Relaxed structures: NaTlO2

One point defect at a time was put into NaTlO2: O vacancy; Na vacancy. The perfect cell has 32 atoms. Its lattice was held, and the atoms relaxed.

NaTlO2 (P63/mmc), relaxed in r2SCAN:
{"group": "P6_3/mmc", "cell": {"a": 3.351, "c": 11.245}, "sites": [["Na", "2c", "1/3", "2/3", 0.25], ["O", "4f", "1/3", "2/3", 0.6108], ["Tl", "2a", 0, 0, 0]]}

NaTlO2 (P63/mmc), relaxed in PBEsol:
{"group": "P6_3/mmc", "cell": {"a": 3.352, "c": 11.256}, "sites": [["Na", "2c", "1/3", "2/3", 0.25], ["O", "4f", "1/3", "2/3", 0.6107], ["Tl", "2a", 0, 0, 0]]}

NaTlO2 (P63/mmc), relaxed in r2SCAN+D3(BJ):
{"group": "P6_3/mmc", "cell": {"a": 3.337, "c": 11.172}, "sites": [["Na", "2c", "1/3", "2/3", 0.25], ["O", "4f", "1/3", "2/3", 0.6116], ["Tl", "2a", 0, 0, 0]]}

A neutral O vacancy in NaTlO2 (P63/mmc), 32-atom cell, relaxed in r2SCAN:
31
Lattice="6.7021 0 0 -3.351 5.8042 0 0 0 11.2451" pbc="T T T"
Tl 3.335 0.008 0.041
O 1.646 0.983 1.211
O 5.033 0.986 1.215
O -0.014 3.852 1.215
O 3.343 3.873 1.219
Na 0.022 1.921 2.822
Na 3.45 1.925 2.844
Na -1.618 4.754 2.844
Na 1.713 4.814 2.751
O 5.124 0.804 4.319
O 1.75 0.923 4.295
O 0.189 3.864 4.319
O 3.586 3.732 4.425
Tl 1.753 2.942 5.486
Tl 3.354 5.716 5.486
Tl 3.33 0.01 5.603
Tl -1.487 2.792 5.928
O 3.023 1.962 6.908
O 1.549 4.909 6.897
O -1.865 5.106 6.908
Na 3.266 3.917 8.374
Na 4.881 0.916 8.498
Na 1.689 0.958 8.519
Na -0.029 4.02 8.498
O -0.023 1.947 9.884
O 3.338 1.929 9.996
O -1.678 4.849 9.996
O 1.651 4.85 10.004
Tl 6.692 0.008 11.22
Tl 1.663 2.905 11.22
Tl 5.015 2.908 11.206

A neutral O vacancy in NaTlO2 (P63/mmc), 32-atom cell, relaxed in PBEsol:
31
Lattice="6.7037 0 0 -3.3519 5.8056 0 0 0 11.2558" pbc="T T T"
Tl 3.337 0.007 0.036
O 1.648 0.982 1.216
O 5.033 0.987 1.218
O -0.016 3.854 1.218
O 3.34 3.876 1.22
Na 0.008 1.929 2.825
Na 3.428 1.93 2.841
Na -1.635 4.772 2.841
Na 1.704 4.82 2.762
O 5.094 0.823 4.334
O 1.706 0.949 4.318
O 0.157 3.884 4.334
O 3.561 3.748 4.428
Tl 1.75 2.942 5.509
Tl 3.353 5.72 5.509
Tl 3.334 0.009 5.61
Tl -1.492 2.795 5.886
O 3.077 1.939 6.908
O 1.596 4.883 6.896
O -1.818 5.072 6.908
Na 3.292 3.903 8.388
Na 4.894 0.916 8.502
Na 1.698 0.954 8.52
Na -0.024 4.009 8.502
O -0.019 1.945 9.893
O 3.34 1.93 10.005
O -1.679 4.849 10.005
O 1.652 4.85 10.011
Tl 6.693 0.009 11.231
Tl 1.662 2.905 11.231
Tl 5.016 2.908 11.219

A neutral O vacancy in NaTlO2 (P63/mmc), 32-atom cell, relaxed in r2SCAN+D3(BJ):
31
Lattice="6.6747 0 0 -3.3373 5.7804 0 0 0 11.1725" pbc="T T T"
Tl 3.322 0.008 0.041
O 1.641 0.978 1.214
O 5.014 0.982 1.216
O -0.013 3.835 1.216
O 3.33 3.856 1.221
Na 1.707 4.794 2.736
Na 0.014 1.917 2.804
Na 3.432 1.919 2.824
Na -1.616 4.737 2.824
O 5.092 0.808 4.284
O 1.728 0.928 4.262
O 0.177 3.855 4.284
O 3.571 3.717 4.396
Tl 1.742 2.929 5.456
Tl 3.34 5.695 5.456
Tl 3.317 0.01 5.563
Tl -1.473 2.776 5.893
O 3.026 1.946 6.87
O 1.557 4.88 6.857
O -1.842 5.075 6.87
Na 3.259 3.897 8.324
Na 4.862 0.914 8.435
Na -0.031 4.001 8.435
Na 1.68 0.956 8.461
O -0.024 1.94 9.807
O 3.323 1.922 9.924
O -1.673 4.83 9.924
O 1.643 4.83 9.931
Tl 6.665 0.009 11.148
Tl 1.655 2.892 11.148
Tl 4.995 2.896 11.133

A neutral Na vacancy in NaTlO2 (P63/mmc), 32-atom cell, spin-polarized, relaxed in r2SCAN:
{"group": "P-6m2", "cell": {"a": 6.702, "c": 11.245}, "sites": [["Na", "1f", "2/3", "1/3", 0.5], ["Na", "3j", 0.0047, 0.5023, 0], ["Na", "3k", 0.1634, 0.3269, 0.5], ["O", "2g", 0, 0, 0.3584], ["O", "2i", "2/3", "1/3", 0.1386], ["O", "6n", 0.1743, 0.3486, 0.1455], ["O", "6n", 0.5019, 0.0038, 0.3623], ["Tl", "2h", "1/3", "2/3", 0.2594], ["Tl", "6n", 0.3316, 0.1658, 0.2457]]}

A neutral Na vacancy in NaTlO2 (P63/mmc), 32-atom cell, spin-polarized, relaxed in PBEsol:
{"group": "P-6m2", "cell": {"a": 6.704, "c": 11.256}, "sites": [["Na", "1f", "2/3", "1/3", 0.5], ["Na", "3j", 0.0041, 0.5021, 0], ["Na", "3k", 0.1637, 0.3273, 0.5], ["O", "2g", 0, 0, 0.3586], ["O", "2i", "2/3", "1/3", 0.1387], ["O", "6n", 0.1741, 0.3482, 0.1457], ["O", "6n", 0.5019, 0.0037, 0.3624], ["Tl", "2h", "1/3", "2/3", 0.259], ["Tl", "6n", 0.3317, 0.1658, 0.246]]}

A neutral Na vacancy in NaTlO2 (P63/mmc), 32-atom cell, spin-polarized, relaxed in r2SCAN+D3(BJ):
{"group": "P-6m2", "cell": {"a": 6.675, "c": 11.172}, "sites": [["Na", "1f", "2/3", "1/3", 0.5], ["Na", "3j", 0.0047, 0.5024, 0], ["Na", "3k", 0.1634, 0.3268, 0.5], ["O", "2g", 0, 0, 0.359], ["O", "2i", "2/3", "1/3", 0.1376], ["O", "6n", 0.1743, 0.3485, 0.1443], ["O", "6n", 0.5019, 0.0038, 0.3628], ["Tl", "2h", "1/3", "2/3", 0.2592], ["Tl", "6n", 0.3316, 0.1658, 0.2453]]}
